Sr2PdAg (P4/mmm)

This crystal was derived from Sr2PdAg (P21/m) by relaxing it anew from a structure of space group P4/mmm.

Structure relaxed by r2SCAN in the program VASP. Relaxed separately: PBEsol (VASP) and the machine-learned potential MACE-MPA-0.

Computing times, on virtual CPUs of a shared Intel Xeon server
Method | k-points | One run
r2SCAN (VASP) | 10×10×5 | not given
r2SCAN (GPAW) | 10×10×5 | 3.3 min on 2 CPUs
PBEsol (VASP) | 10×10×5 | not given
MACE-MPA-0 | n/a | under 1 s on 1 CPU
One run is the wall time to compute the 4-atom cell from scratch, at fixed geometry with those k-points, plus any analysis of its bands, orbitals and charges, which differs between methods.

The Fermi velocity is from interpolated bands, which at times puts it 10 to 20% too low. The density of states is a broadened average over interpolated bands, and can be 20% or more from the value at the Fermi level itself.

The crystal is tetragonal, P4/mmm (No. 123), with a = 3.803 Å, c = 7.641 Å. Its sites are Sr 2g (0, 0, 0.235); Pd 1c (1/2, 1/2, 0); Ag 1d (1/2, 1/2, 1/2).

Property | Method and value
Formation energy (eV/atom) | r2SCAN gives −0.402, PBEsol gives −0.359, MACE-MPA-0 gives −0.426
Volume per atom (Å³) | r2SCAN gives 27.63, PBEsol gives 26.50, MACE-MPA-0 gives 28.30
Bulk modulus (GPa) | MACE-MPA-0 gives 30
Density of states at E_F (states/eV per atom) | r2SCAN gives 0.48, PBEsol gives 0.49
Mean Fermi velocity (10⁵ m/s) | r2SCAN gives 5.9, PBEsol gives 5.7

It has no band gap in r2SCAN.

At 0 K, MACE-MPA-0 finds no imaginary vibration in a supercell of 16 atoms. In r2SCAN another structure, of space group P21/m, lies 63 meV/atom lower.